Crystal record: RuPb2 (P4/mmm)

This crystal was modelled from FeSi2 (P4/mmm) by replacing Fe by Ru, then replacing Si by Pb.

How was it computed?
VASP relaxed the cell in r2SCAN, with PBE PAW potentials (Ru_pv, Pb_d), a 500 eV cutoff, Gaussian smearing of 0.1 eV. That geometry also served for the hybrid HSE06 (VASP) and RPA@r2SCAN (VASP). A copy was also relaxed with PBEsol (GPAW).

Computing times, on virtual CPUs of a shared Intel Xeon server
Method | k-points | One run
r2SCAN (VASP) | 12×12×7 | not given
r2SCAN (GPAW) | 12×12×7 | 2.7 min on 4 CPUs
PBEsol (GPAW) | 12×12×7 | 1.8 min on 2 CPUs
SCAN (GPAW) | 12×12×7 | 4.4 min on 2 CPUs
OFR2 (VASP) | 12×12×7 | not given
HSE06 (VASP) | 10×10×6 | not given
RPA@r2SCAN (VASP) | n/a | not given
PBEsol+DMFT (w2dynamics) | 16×16×8 | not given
One run is the wall time to compute the 3-atom cell from scratch, at fixed geometry with those k-points, plus any analysis of its bands, orbitals and charges, which differs between methods. HSE06 (VASP) takes its exact exchange from every second k-point along each axis. The RPA's time for a cell covers about twenty starts of its program, on the primitive cell and several k-meshes, which count as one run. DMFT's k-points and times are for primitive cells, which can have fewer atoms, and one run covers its bands and all the iterations of its loop.

The RPA's numerical error is about 5 meV per atom in a crystal with a clear gap and 15 in one without, or at times three times that, so it doesn't resolve smaller differences. The Fermi velocity is from interpolated bands, which at times puts it 10 to 20% too low. HSE06 tends to make a metal's bands too wide and its moments too large, so a GGA is often nearer to measurement. The density of states is a broadened average over interpolated bands, and can be 20% or more from the value at the Fermi level itself.

Where are the atoms?
The crystal is tetragonal (P4/mmm). Its primitive cell in POSCAR format:
RuPb2
1.0
3.2933 0 0
0 3.2933 0
0 0 6.6123
Pb Ru
2 1
Direct
0.5 0.5 0.2573
0.5 0.5 0.7427
0 0 0

What does the calculation predict?
Property | Method and value
Formation energy (eV/atom) | r2SCAN gives 0.259, PBEsol gives 0.291, RPA@r2SCAN gives 0.254
Volume per atom (Å³) | r2SCAN gives 23.91, PBEsol gives 23.01
Bulk modulus (GPa) | r2SCAN gives 62, PBEsol gives 71
Density of states at E_F (states/eV per atom) | r2SCAN gives 0.50, HSE06 gives 0.36, PBEsol gives 0.62
Shear modulus (GPa) | r2SCAN gives 15, PBEsol gives 16
Highest phonon at Γ (cm⁻¹) | PBEsol gives 145
Mean Fermi velocity (10⁵ m/s) | r2SCAN gives 4.6, HSE06 gives 6.3, PBEsol gives 3.6

It has no band gap in r2SCAN. It has none in HSE06 either. Dynamical mean-field theory (PBEsol+DMFT in w2dynamics; U = 4.7 eV and J = 0.62 eV on Ru d) describes the paramagnet at 600 K. Such results depend on U and J. The paramagnet is a Fermi liquid. It has a mass enhancement of 1.1 and no large unscreened d moment.

What is known of its stability?
At 0 K, PBEsol finds no imaginary vibration at the zone centre. In r2SCAN it is unstable against its elements.